Crystal record: La3As2Te (Immm)

This crystal was modelled from La3As2S (Immm) by replacing S by Te.

How was it computed?
Our DFT code relaxed the cell in r2SCAN, with our DFT code's soft PAW datasets, plane waves to 500 eV, Gaussian smearing of 0.1 eV. A copy was also relaxed with the hybrid HSE06 (our DFT code), PBEsol (our DFT code) and the machine-learned potential SevenNet-0.

Computing times, on virtual CPUs of a shared AMD EPYC server
Method | k-points | One run
r2SCAN (our DFT code) | 8×8×8 | 89 s on 1 CPU
r2SCAN (VASP) | 8×8×8 | not given
PBEsol (our DFT code) | 8×8×8 | 55 s on 1 CPU
LAK (VASP) | 8×8×8 | not given
HSE06 (our DFT code) | 7×7×7 | 92 s on 8 CPUs
HISS (our DFT code) | 7×7×7 | 68 s on 8 CPUs
SevenNet-0 | n/a | under 1 s on 1 CPU
One run is the wall time to compute the 6-atom cell from scratch, at fixed geometry with those k-points, plus any analysis of its bands, orbitals and charges, which differs between methods.

HSE06 tends to make a metal's bands too wide and its moments too large, so a GGA is often nearer to measurement. The density of states is a broadened average over interpolated bands, and can be 20% or more from the value at the Fermi level itself.

What does the calculation predict?
Property | r2SCAN | HSE06 | PBEsol | SevenNet-0
Formation energy (eV/atom) | −1.884 | −1.863 | −1.598 | −1.627
Volume per atom (Å³) | 31.20 | 30.82 | 29.86 | 31.02
Bulk modulus (GPa) | n/a | 67 | 68 | 61
Density of states at E_F (states/eV per atom) | 0.33 | 0.27 | 0.33 | n/a
Shear modulus (GPa) | n/a | 40 | 38 | 25
Debye temperature from elasticity (K) | n/a | 267 | 260 | 215
Highest phonon at Γ (cm⁻¹) | 170 | 174 | 176 | 151

It has no band gap in r2SCAN, and the states at the Fermi level are mainly La d. It has none in HSE06 or HISS either.

What is known of its stability?
At 0 K, r2SCAN finds no imaginary vibration at the zone centre.

Where are the atoms?
data_La3As2Te
_symmetry_space_group_name_H-M 'Immm'
_symmetry_Int_Tables_number 71
_cell_length_a 4.423
_cell_length_b 6.314
_cell_length_c 13.405
_cell_angle_alpha 90
_cell_angle_beta 90
_cell_angle_gamma 90
loop_
_atom_site_label
_atom_site_fract_x
_atom_site_fract_y
_atom_site_fract_z
Te1 0 0.5 0
As1 0.5 0 0.1637
La1 0 0 0
La2 0 0 0.3194